Computed properties of Al3B3N5Sb (Cm)

Al3B3N5Sb was derived from Al3B3N5P (Cm; itself made from BN by substitution) by replacing P by Sb.

Method
VASP relaxed the cell in PBEsol, with PBE PAW potentials (B, N, Al, Sb), a 520 eV cutoff, Gaussian smearing of 0.1 eV. A copy was also relaxed with the machine-learned potential PET-MAD-S 1.6.

Computing times, on virtual CPUs of a shared server
Method | k-points | One run
PBEsol (VASP) | 10×10×10 | 4 min on 6 CPUs
PET-MAD-S 1.6 | n/a | under 1 s on 1 CPU
One run is the wall time to compute the 12-atom cell from scratch, at fixed geometry with those k-points, plus any analysis of its bands, orbitals and charges, which differs between methods.

An atom moved by 0.8 Å as the cell relaxed, so its bonds may not be those that it was built with. A machine-learned potential finds that this structure, once disturbed, distorts and gains at least 100 meV per atom. The density of states is a broadened average over interpolated bands, and can be 20% or more from the value at the Fermi level itself.

Structure
The crystal is monoclinic, Cm (No. 8), with a = 13.638 Å, b = 2.973 Å, c = 7.018 Å, β = 110.3°. Its sites are B 2a (0.9075, 0, 0.958), 2a (0.2287, 0, 0.776), 2a (0.4654, 0, 0.306); N 2a (0.3422, 0, 0.859), 2a (0.3925, 0, 0.434), 2a (0.6859, 0, 0.143), 2a (0.9368, 0, 0.185), 2a (0.9935, 0, 0.856); Al 2a (0.8223, 0, 0.295), 2a (0.1381, 0, 0.985), 2a (0.4362, 0, 0.709); Sb 2a (0.6510, 0, 0.494).

Properties
Property | PBEsol | PET-MAD-S 1.6
Formation energy (eV/atom) | −0.651 | −0.687
Volume per atom (Å³) | 11.12 | 11.08
Density of states within 0.4 eV of E_F (states/eV per atom) | 0.12 | n/a

It has no band gap in PBEsol.

Stability
At 0 K, PET-MAD-S 1.6 finds it unstable, with imaginary vibration at the zone centre (down to 103i cm⁻¹).